Relaxed structures: FeMoCo16

In FeMoCo16, every Mo atom was replaced by Mn, Ni or Ru. Each began in the structure of FeMoCo16, and the atoms and the lattice relaxed within its symmetry.

FeMoCo16 (C2/m), spin-polarized, relaxed in r2SCAN:
{"group": "C2/m", "cell": {"a": 8.309, "b": 7.521, "c": 7.084, "beta": 115.19}, "sites": [["Co", "4g", 0, 0.3386, 0], ["Co", "4h", 0, 0.3374, 0.5], ["Co", "4i", 0.1602, 0.5, 0.8293], ["Co", "4i", 0.1638, 0.5, 0.3322], ["Co", "8j", 0.1687, 0.1693, 0.3384], ["Co", "8j", 0.1715, 0.1713, 0.8319], ["Fe", "2c", 0, 0, 0.5], ["Mo", "2a", 0, 0, 0]]}

MnFeCo16 (C2/m), spin-polarized, relaxed in PBEsol:
{"group": "C2/m", "cell": {"a": 8.175, "b": 7.402, "c": 6.949, "beta": 115.13}, "sites": [["Co", "4g", 0, 0.3381, 0], ["Co", "4h", 0, 0.3361, 0.5], ["Co", "4i", 0.1623, 0.5, 0.8306], ["Co", "4i", 0.1636, 0.5, 0.3323], ["Co", "8j", 0.1695, 0.1699, 0.3363], ["Co", "8j", 0.1707, 0.1703, 0.8337], ["Fe", "2c", 0, 0, 0.5], ["Mn", "2a", 0, 0, 0]]}

FeNiCo16 (C2/m), spin-polarized, relaxed in PBEsol:
{"group": "C2/m", "cell": {"a": 8.14, "b": 7.357, "c": 6.953, "beta": 115.25}, "sites": [["Co", "4g", 0, 0.3341, 0], ["Co", "4h", 0, 0.3354, 0.5], ["Co", "4i", 0.1642, 0.5, 0.332], ["Co", "4i", 0.1658, 0.5, 0.8324], ["Co", "8j", 0.1672, 0.1674, 0.8348], ["Co", "8j", 0.1685, 0.1682, 0.3332], ["Fe", "2c", 0, 0, 0.5], ["Ni", "2a", 0, 0, 0]]}

FeRuCo16 (C2/m), spin-polarized, relaxed in PBEsol:
{"group": "C2/m", "cell": {"a": 8.194, "b": 7.423, "c": 6.971, "beta": 115.15}, "sites": [["Co", "4g", 0, 0.3373, 0], ["Co", "4h", 0, 0.3362, 0.5], ["Co", "4i", 0.1621, 0.5, 0.8305], ["Co", "4i", 0.1648, 0.5, 0.3329], ["Co", "8j", 0.1693, 0.1695, 0.3369], ["Co", "8j", 0.1702, 0.1701, 0.8328], ["Fe", "2c", 0, 0, 0.5], ["Ru", "2a", 0, 0, 0]]}
